LaInNi2O6 (R3)

LaInNi2O6 was modelled from BiInNi2O6 (R3; itself made from InSbNi2O6 by substitution) by replacing Bi by La. The last PBEsol run on this cell left a force of 0.06 eV/Å, so it isn't at rest in the electronic state that this run found.

How was it computed?
PBEsol: plane-wave DFT (VASP), gave the structure
PET-OMat-S: machine-learned potential, relaxed for itself
r2SCAN: meta-GGA DFT (VASP), at the PBEsol geometry

Computing times, on virtual CPUs of a shared server
Method | k-points | One run
PBEsol (VASP) | 7×7×7 | 4 min on 8 CPUs
r2SCAN (VASP) | 7×7×7 | 13 min on 16 CPUs
PET-OMat-S | n/a | under 1 s on 1 CPU
One run is the wall time to compute the 10-atom cell from scratch, at fixed geometry with those k-points, plus any analysis of its bands, orbitals and charges, which differs between methods.

The density of states is a broadened average over interpolated bands, and can be 20% or more from the value at the Fermi level itself. PBEsol often misses the gap of magnetic compounds like this one. The spins were started parallel, and another order may lie lower.

What does the calculation predict?
Property | Method and value
Formation energy (eV/atom) | PBEsol gives −1.707
Spin moment per atom (μB) | PBEsol gives 0.07, r2SCAN gives 0.20
Volume per atom (Å³) | PBEsol gives 10.69, PET-OMat-S gives 11.51
Bulk modulus (GPa) | PET-OMat-S gives 119
Density of states at E_F (states/eV per atom) | PBEsol gives 0.39, r2SCAN gives 0.10

It has no band gap in PBEsol, and the states at the Fermi level are mainly Ni d and O p.

What is known of its stability?
At 0 K, PET-OMat-S finds no imaginary vibration in a supercell of 80 atoms.

Where are the atoms?
The crystal is trigonal (R3). Its primitive cell in POSCAR format:
LaInNi2O6
1.0
2.6563 1.5336 4.374
-2.6563 1.5336 4.374
0 -3.0673 4.374
O Ni In La
6 2 1 1
Direct
0.691 0.8104 0.2319
0.2319 0.691 0.8104
0.8104 0.2319 0.691
0.3501 0.1521 0.7457
0.7457 0.3501 0.1521
0.1521 0.7457 0.3501
0.0041 0.0041 0.0041
0.5021 0.5021 0.5021
0.7796 0.7796 0.7796
0.2566 0.2566 0.2566